Relaxed structures: NaRhF6

Biaxial strain was applied to NaRhF6 in the (0001) plane. Positive strain is tensile. Indices refer to the conventional cell of the ordered crystal (R-3). The atoms and the rest of the lattice relaxed, so that the only stress is the imposed one.

NaRhF6 (R-3), spin-polarized, relaxed in r2SCAN (our DFT code):
{"group": "R-3", "cell": {"a": 5.142, "c": 14.72}, "sites": [["F", "18f", 0.003, 0.2964, 0.426], ["Na", "3a", 0, 0, 0], ["Rh", "3b", 0, 0, 0.5]]}

NaRhF6 (R-3), spin-polarized, relaxed in r2SCAN+D3(BJ) (our DFT code):
{"group": "R-3", "cell": {"a": 5.069, "c": 14.644}, "sites": [["F", "18f", 0.0113, 0.3044, 0.4257], ["Na", "3a", 0, 0, 0], ["Rh", "3b", 0, 0, 0.5]]}

NaRhF6 (R-3), spin-polarized, relaxed in AM05 (SIESTA):
{"group": "R-3", "cell": {"a": 5.258, "c": 14.807}, "sites": [["F", "18f", 0.0124, 0.2969, 0.4266], ["Na", "3a", 0, 0, 0], ["Rh", "3b", 0, 0, 0.5]]}

NaRhF6 (R-3), -0.8% biaxial strain in the (0001) plane, spin-polarized, relaxed in r2SCAN (our DFT code):
{"group": "R-3", "cell": {"a": 5.099, "c": 14.827}, "sites": [["F", "18f", 0.0052, 0.7055, 0.4264], ["Na", "3a", 0, 0, 0], ["Rh", "3b", 0, 0, 0.5]]}

NaRhF6 (R-3), -0.8% biaxial strain in the (0001) plane, spin-polarized, relaxed in PBEsol (our DFT code):
{"group": "R-3", "cell": {"a": 5.352, "c": 14.677}, "sites": [["F", "18f", 0.0167, 0.7243, 0.5736], ["Na", "3a", 0, 0, 0], ["Rh", "3b", 0, 0, 0.5]]}

NaRhF6 (R-3), -0.8% biaxial strain in the (0001) plane, spin-polarized, relaxed in r2SCAN+D3(BJ) (our DFT code):
{"group": "R-3", "cell": {"a": 5.028, "c": 14.754}, "sites": [["F", "18f", 0.0126, 0.3071, 0.4261], ["Na", "3a", 0, 0, 0], ["Rh", "3b", 0, 0, 0.5]]}

NaRhF6 (R-3), -0.8% biaxial strain in the (0001) plane, spin-polarized, relaxed in AM05 (SIESTA):
{"group": "R-3", "cell": {"a": 5.215, "c": 14.9}, "sites": [["F", "18f", 0.015, 0.3003, 0.427], ["Na", "3a", 0, 0, 0], ["Rh", "3b", 0, 0, 0.5]]}

NaRhF6 (R-3), -1.6% biaxial strain in the (0001) plane, spin-polarized, relaxed in r2SCAN (our DFT code):
{"group": "R-3", "cell": {"a": 5.058, "c": 14.93}, "sites": [["F", "18f", 0.0071, 0.7044, 0.4268], ["Na", "3a", 0, 0, 0], ["Rh", "3b", 0, 0, 0.5]]}

NaRhF6 (R-3), -1.6% biaxial strain in the (0001) plane, spin-polarized, relaxed in PBEsol (our DFT code):
{"group": "R-3", "cell": {"a": 5.309, "c": 14.755}, "sites": [["F", "18f", 0.0129, 0.2928, 0.5733], ["Na", "3a", 0, 0, 0], ["Rh", "3b", 0, 0, 0.5]]}

NaRhF6 (R-3), -1.6% biaxial strain in the (0001) plane, spin-polarized, relaxed in r2SCAN+D3(BJ) (our DFT code):
{"group": "R-3", "cell": {"a": 4.988, "c": 14.871}, "sites": [["F", "18f", 0.0137, 0.3096, 0.4265], ["Na", "3a", 0, 0, 0], ["Rh", "3b", 0, 0, 0.5]]}

NaRhF6 (R-3), -1.6% biaxial strain in the (0001) plane, spin-polarized, relaxed in AM05 (SIESTA):
{"group": "R-3", "cell": {"a": 5.173, "c": 15.048}, "sites": [["F", "18f", 0.0144, 0.302, 0.4275], ["Na", "3a", 0, 0, 0], ["Rh", "3b", 0, 0, 0.5]]}

NaRhF6 (R-3), -2.4% biaxial strain in the (0001) plane, spin-polarized, relaxed in r2SCAN (our DFT code):
{"group": "R-3", "cell": {"a": 5.017, "c": 15.041}, "sites": [["F", "18f", 0.0085, 0.3054, 0.4272], ["Na", "3a", 0, 0, 0], ["Rh", "3b", 0, 0, 0.5]]}

NaRhF6 (R-3), -2.4% biaxial strain in the (0001) plane, spin-polarized, relaxed in PBEsol (our DFT code):
{"group": "R-3", "cell": {"a": 5.266, "c": 14.835}, "sites": [["F", "18f", 0.0094, 0.7161, 0.573], ["Na", "3a", 0, 0, 0], ["Rh", "3b", 0, 0, 0.5]]}

NaRhF6 (R-3), -2.4% biaxial strain in the (0001) plane, spin-polarized, relaxed in r2SCAN+D3(BJ) (our DFT code):
{"group": "R-3", "cell": {"a": 4.947, "c": 14.994}, "sites": [["F", "18f", 0.0144, 0.312, 0.4269], ["Na", "3a", 0, 0, 0], ["Rh", "3b", 0, 0, 0.5]]}

NaRhF6 (R-3), -2.4% biaxial strain in the (0001) plane, spin-polarized, relaxed in AM05 (SIESTA):
{"group": "R-3", "cell": {"a": 5.131, "c": 15.184}, "sites": [["F", "18f", 0.0157, 0.7111, 0.428], ["Na", "3a", 0, 0, 0], ["Rh", "3b", 0, 0, 0.5]]}

NaRhF6 (R-3), -2.4% biaxial strain in the (0001) plane, other dimensions held, spin-polarized, relaxed in r2SCAN (our DFT code):
{"group": "R-3", "cell": {"a": 5.017, "c": 14.727}, "sites": [["F", "18f", 0.0141, 0.3085, 0.4259], ["Na", "3a", 0, 0, 0], ["Rh", "3b", 0, 0, 0.5]]}

NaRhF6 (R-3), -2.4% biaxial strain in the (0001) plane, other dimensions held, spin-polarized, relaxed in PBEsol (our DFT code):
{"group": "R-3", "cell": {"a": 5.266, "c": 14.602}, "sites": [["F", "18f", 0.0043, 0.7131, 0.574], ["Na", "3a", 0, 0, 0], ["Rh", "3b", 0, 0, 0.5]]}

NaRhF6 (R-3), -2.4% biaxial strain in the (0001) plane, other dimensions held, spin-polarized, relaxed in r2SCAN+D3(BJ) (our DFT code):
{"group": "R-3", "cell": {"a": 4.947, "c": 14.645}, "sites": [["F", "18f", 0.0182, 0.3718, 0.0922], ["Na", "3a", 0, 0, 0], ["Rh", "3b", 0, 0, 0.5]]}

NaRhF6 (R-3), -2.4% biaxial strain in the (0001) plane, other dimensions held, spin-polarized, relaxed in AM05 (SIESTA):
{"group": "R-3", "cell": {"a": 5.131, "c": 14.837}, "sites": [["F", "18f", 0.0204, 0.7132, 0.4267], ["Na", "3a", 0, 0, 0], ["Rh", "3b", 0, 0, 0.5]]}
